Relaxed structures: In3GaP4

The amount of Se in In3GaP4 was varied, by putting it in place of one P atom (next to 2 Ga and 2 In) in cells of 32, 16 and 8 atoms. In each cell the atoms and the lattice relaxed.

In3GaP4 (Amm2), relaxed in PBE (ABINIT):
{"group": "Amm2", "cell": {"a": 4.134, "b": 8.27, "c": 11.71}, "sites": [["Ga", "2b", 0.5, 0, 0.0005], ["In", "2b", 0.5, 0, 0.5004], ["In", "4d", 0, 0.2493, 0.7499], ["P", "2a", 0, 0, 0.375], ["P", "2a", 0, 0, 0.885], ["P", "4e", 0.5, 0.2395, 0.1197]]}

In3GaP4 (Amm2), relaxed in SCAN (GPAW):
{"group": "Amm2", "cell": {"a": 4.084, "b": 8.175, "c": 11.573}, "sites": [["Ga", "2b", 0.5, 0, 0.0002], ["In", "2b", 0.5, 0, 0.5006], ["In", "4d", 0, 0.2494, 0.7499], ["P", "2a", 0, 0, 0.375], ["P", "2a", 0, 0, 0.8842], ["P", "4e", 0.5, 0.2401, 0.12]]}

Se substituting for P (next to 2 Ga and 2 In) in In3GaP4 (Amm2), 6.25% Se, relaxed in r2SCAN (our DFT code):
{"group": "Imm2", "cell": {"a": 8.222, "b": 16.538, "c": 11.663}, "sites": [["Ga", "4d", 0, 0.1342, 0.9914], ["Ga", "4d", 0, 0.3755, 0.0025], ["In", "4c", 0.2386, 0.5, 0.7587], ["In", "4c", 0.249, 0.5, 0.2497], ["In", "4d", 0, 0.1247, 0.5002], ["In", "4d", 0, 0.3737, 0.4996], ["In", "8e", 0.2486, 0.2493, 0.2494], ["P", "2a", 0, 0, 0.6251], ["P", "2b", 0, 0.5, 0.1151], ["P", "2b", 0, 0.5, 0.623], ["P", "4d", 0, 0.2497, 0.6251], ["P", "4d", 0, 0.2509, 0.1147], ["P", "8e", 0.238, 0.3738, 0.8822], ["P", "8e", 0.2412, 0.1256, 0.8782], ["Se", "2a", 0, 0, 0.1134]]}

Se substituting for P (next to 2 Ga and 2 In) in In3GaP4 (Amm2), 6.25% Se, relaxed in PBEsol (our DFT code):
{"group": "Imm2", "cell": {"a": 8.191, "b": 16.453, "c": 11.609}, "sites": [["Ga", "4d", 0, 0.1339, 0.9916], ["Ga", "4d", 0, 0.3755, 0.0025], ["In", "4c", 0.2386, 0.5, 0.7586], ["In", "4c", 0.2487, 0.5, 0.2496], ["In", "4d", 0, 0.1246, 0.4999], ["In", "4d", 0, 0.3736, 0.4995], ["In", "8e", 0.2486, 0.2494, 0.2494], ["P", "2a", 0, 0, 0.6252], ["P", "2b", 0, 0.5, 0.1152], ["P", "2b", 0, 0.5, 0.6228], ["P", "4d", 0, 0.2496, 0.6252], ["P", "4d", 0, 0.251, 0.1151], ["P", "8e", 0.2381, 0.3737, 0.8823], ["P", "8e", 0.2415, 0.1255, 0.8782], ["Se", "2a", 0, 0, 0.1134]]}

Se substituting for P (next to 2 Ga and 2 In) in In3GaP4 (Amm2), 6.25% Se, relaxed in PBE (SIESTA):
{"group": "Imm2", "cell": {"a": 8.356, "b": 16.791, "c": 11.845}, "sites": [["Ga", "4d", 0, 0.1342, 0.991], ["Ga", "4d", 0, 0.3755, 0.0025], ["In", "4c", 0.2385, 0.5, 0.7587], ["In", "4c", 0.249, 0.5, 0.2495], ["In", "4d", 0, 0.1247, 0.5004], ["In", "4d", 0, 0.3736, 0.4998], ["In", "8e", 0.2486, 0.2493, 0.2493], ["P", "2a", 0, 0, 0.6252], ["P", "2b", 0, 0.5, 0.1156], ["P", "2b", 0, 0.5, 0.623], ["P", "4d", 0, 0.2497, 0.6253], ["P", "4d", 0, 0.2511, 0.1152], ["P", "8e", 0.2387, 0.3738, 0.8821], ["P", "8e", 0.2421, 0.1256, 0.8778], ["Se", "2a", 0, 0, 0.1141]]}

Se substituting for P (next to 2 Ga and 2 In) in In3GaP4 (Amm2), 12.5% Se, relaxed in r2SCAN (our DFT code):
16
Lattice="8.3788 0 0 0 -8.2142 0 -4.1894 4.1071 -5.8421" pbc="T T T"
Ga -1.962 -4.107 -5.796
Ga 1.962 -4.107 -5.796
P -2.097 -2.139 -4.436
P 2.097 -2.139 -4.436
P -2.097 2.139 -4.436
P 2.097 2.139 -4.436
In 0 -6.088 -3
In 0 -2.126 -3
In 4.189 -2.048 -2.929
In 4.189 2.048 -2.929
P 4.189 -4.107 -1.457
P 0 -4.107 -1.431
Se 0 0 -1.304
P 4.189 0 -1.34
In 2.111 -4.107 -0.004
In 6.268 -4.107 -0.004

Se substituting for P (next to 2 Ga and 2 In) in In3GaP4 (Amm2), 12.5% Se, relaxed in PBEsol (our DFT code):
16
Lattice="8.3344 0 0 0 -8.1781 0 -4.1672 4.0891 -5.8184" pbc="T T T"
Ga -1.953 -4.089 -5.772
Ga 1.953 -4.089 -5.772
P -2.088 -2.127 -4.418
P 2.088 -2.127 -4.418
P -2.088 2.127 -4.418
P 2.088 2.127 -4.418
In 0 -6.063 -2.988
In 0 -2.115 -2.988
In 4.167 -2.038 -2.918
In 4.167 2.038 -2.918
P 4.167 -4.089 -1.453
P 0 -4.089 -1.425
Se 0 0 -1.295
P 4.167 0 -1.339
In 2.1 -4.089 -0.004
In 6.234 -4.089 -0.004

Se substituting for P (next to 2 Ga and 2 In) in In3GaP4 (Amm2), 12.5% Se, relaxed in PBE (SIESTA):
16
Lattice="8.4925 0 0 0 -8.3718 0 -4.2462 4.1859 -5.9525" pbc="T T T"
Ga -1.996 -4.186 -5.896
Ga 1.996 -4.186 -5.896
P -2.134 -2.172 -4.519
P 2.134 -2.172 -4.519
P -2.134 2.172 -4.519
P 2.134 2.172 -4.519
In 0 -6.201 -3.061
In 0 -2.171 -3.061
In 4.246 -6.277 -2.973
In 4.246 -2.094 -2.973
P 0 -4.186 -1.465
P 4.246 -4.186 -1.481
Se 0 0 -1.351
P 4.246 0 -1.377
In 2.138 -4.186 -0.004
In 6.355 -4.186 -0.004

Se substituting for P (next to 2 Ga and 2 In) in In3GaP4 (Amm2), 25% Se, relaxed in r2SCAN (our DFT code):
8
Lattice="4.2232 0 0 0 4.1206 5.9812 0 -4.1206 5.9812" pbc="T T T"
Ga 2.112 0 0.161
P 0 0 4.472
In 2.112 0 5.929
P 2.112 -2.111 7.422
P 2.112 2.111 7.422
In 0 -2.115 8.885
In 0 2.115 8.885
Se 0 0 10.654

Se substituting for P (next to 2 Ga and 2 In) in In3GaP4 (Amm2), 25% Se, relaxed in PBEsol (our DFT code):
8
Lattice="4.2015 0 0 0 4.102 5.9513 0 -4.102 5.9513" pbc="T T T"
Ga 2.101 0 0.159
P 0 0 4.451
In 2.101 0 5.899
P 2.101 -2.098 7.386
P 2.101 2.098 7.386
In 0 -2.104 8.841
In 0 2.104 8.841
Se 0 0 10.598

Se substituting for P (next to 2 Ga and 2 In) in In3GaP4 (Amm2), 25% Se, relaxed in PBE (ABINIT):
8
Lattice="4.2661 0 0 0 4.1805 6.0376 0 -4.1805 6.0376" pbc="T T T"
Ga 2.133 0 0.162
In 0 -2.022 2.935
In 0 2.022 2.935
P 0 0 4.521
In 2.133 0 5.988
P 2.133 -2.14 7.492
P 2.133 2.14 7.492
Se 0 0 10.738

Se substituting for P (next to 2 Ga and 2 In) in In3GaP4 (Amm2), 25% Se, relaxed in SCAN (GPAW):
8
Lattice="4.2187 0 0 0 4.11 5.9507 0 -4.11 5.9507" pbc="T T T"
Ga 2.109 0 0.142
P 0 0 4.454
In 2.109 0 5.901
P 2.109 -2.097 7.394
P 2.109 2.097 7.394
In 0 -2.114 8.839
In 0 2.114 8.839
Se 0 0 10.592
